Relaxed structures: La3YO6

One point defect at a time was put into La3YO6: O vacancy (site 4 of 6); O vacancy (site 5 of 6); O interstitial. The perfect cell has 30 atoms. Its lattice was held, and the atoms relaxed.

A neutral O vacancy (site 4 of 6) in La3YO6 (P3m1), 30-atom cell, relaxed in PBE (VASP):
{"group": "P31m", "cell": {"a": 6.716, "c": 12.217}, "sites": [["La", "1a", 0, 0, 0.3753], ["La", "2b", "1/3", "2/3", 0.3736], ["La", "3c", 0, 0.6639, 0.6291], ["La", "3c", 0, 0.6658, 0.1131], ["O", "1a", 0, 0, 0.1718], ["O", "2b", "1/3", "2/3", 0.1737], ["O", "2b", "1/3", "2/3", 0.6895], ["O", "3c", 0, 0.3332, 0.5077], ["O", "3c", 0, 0.3484, 0.9913], ["O", "3c", 0, 0.667, 0.3213], ["O", "3c", 0, 0.6749, 0.8284], ["Y", "1a", 0, 0, 0.874], ["Y", "2b", "1/3", "2/3", 0.8722]]}

A neutral O vacancy (site 5 of 6) in La3YO6 (P3m1), 30-atom cell, relaxed in PBE (VASP):
{"group": "P31m", "cell": {"a": 6.716, "c": 12.217}, "sites": [["La", "1a", 0, 0, 0.1065], ["La", "1a", 0, 0, 0.6222], ["La", "2b", "1/3", "2/3", 0.1139], ["La", "2b", "1/3", "2/3", 0.6277], ["La", "3c", 0, 0.3331, 0.3723], ["O", "1a", 0, 0, 0.3244], ["O", "2b", "1/3", "2/3", 0.3204], ["O", "2b", "1/3", "2/3", 0.8295], ["O", "3c", 0, 0.3271, 0.6912], ["O", "3c", 0, 0.3282, 0.173], ["O", "3c", 0, 0.6526, 0.9932], ["O", "3c", 0, 0.6601, 0.5083], ["Y", "3c", 0, 0.3502, 0.8725]]}

A neutral O interstitial in La3YO6 (P3m1), 30-atom cell, relaxed in PBE (VASP):
31
Lattice="0 6.7157 0 -5.816 -3.3579 0 0 0 12.2169" pbc="T T T"
La -3.968 -2.219 1.267
La -2.049 1.128 1.274
La -0.092 4.499 1.266
O -3.981 0.015 1.992
O -0.097 0.004 2
O -2.045 3.381 2
O -4.032 -2.206 3.813
O -2.074 1.113 3.762
O -0.112 4.436 3.812
La -0.13 -0.055 4.404
La -3.968 0.02 4.434
La -2.114 3.382 4.404
O -0.592 1.97 5.723
O -1.959 -1.107 6.186
O -3.936 2.316 6.186
O -5.313 -0.756 6.466
La -2.019 1.144 7.679
La -3.802 4.494 7.714
La -0.01 4.641 7.715
O -0.023 0.146 8.416
O -1.886 3.372 8.418
O -3.895 0.061 8.455
O -3.869 -2.214 10.175
O -1.994 1.159 10.203
O -0.038 4.581 10.181
Y -0.029 0.097 10.641
Y -1.936 3.392 10.641
Y -3.919 0.047 10.65
O -0.054 2.277 12.028
O -2.026 -1.09 12.114
O -3.954 2.266 12.112
